Relaxed structures: Ba2LaTaO6

Biaxial strain was applied to Ba2LaTaO6 in the (0001) plane. Positive strain is tensile. The atoms and the rest of the lattice relaxed, so that the only stress is the imposed one.

Ba2LaTaO6 (R-3), relaxed in PBE (GPAW):
{"group": "R-3", "cell": {"a": 6.2, "c": 14.93}, "sites": [["Ba", "6c", 0, 0, 0.2528], ["La", "3a", 0, 0, 0], ["O", "18f", 0.0331, 0.4569, 0.2445], ["Ta", "3b", 0, 0, 0.5]]}

Ba2LaTaO6 (R-3), +1% biaxial strain in the (0001) plane, relaxed in PBE (GPAW):
{"group": "R-3", "cell": {"a": 6.262, "c": 14.792}, "sites": [["Ba", "6c", 0, 0, 0.2543], ["La", "3a", 0, 0, 0], ["O", "18f", 0.0351, 0.458, 0.2453], ["Ta", "3b", 0, 0, 0.5]]}

Ba2LaTaO6 (R-3), +2% biaxial strain in the (0001) plane, relaxed in PBE (GPAW):
{"group": "R-3", "cell": {"a": 6.324, "c": 14.673}, "sites": [["Ba", "6c", 0, 0, 0.2556], ["La", "3a", 0, 0, 0], ["O", "18f", 0.0369, 0.4595, 0.246], ["Ta", "3b", 0, 0, 0.5]]}

Ba2LaTaO6 (R-3), +3% biaxial strain in the (0001) plane, relaxed in PBE (GPAW):
{"group": "R-3", "cell": {"a": 6.386, "c": 14.569}, "sites": [["Ba", "6c", 0, 0, 0.2567], ["La", "3a", 0, 0, 0], ["O", "18f", 0.0385, 0.4617, 0.2466], ["Ta", "3b", 0, 0, 0.5]]}
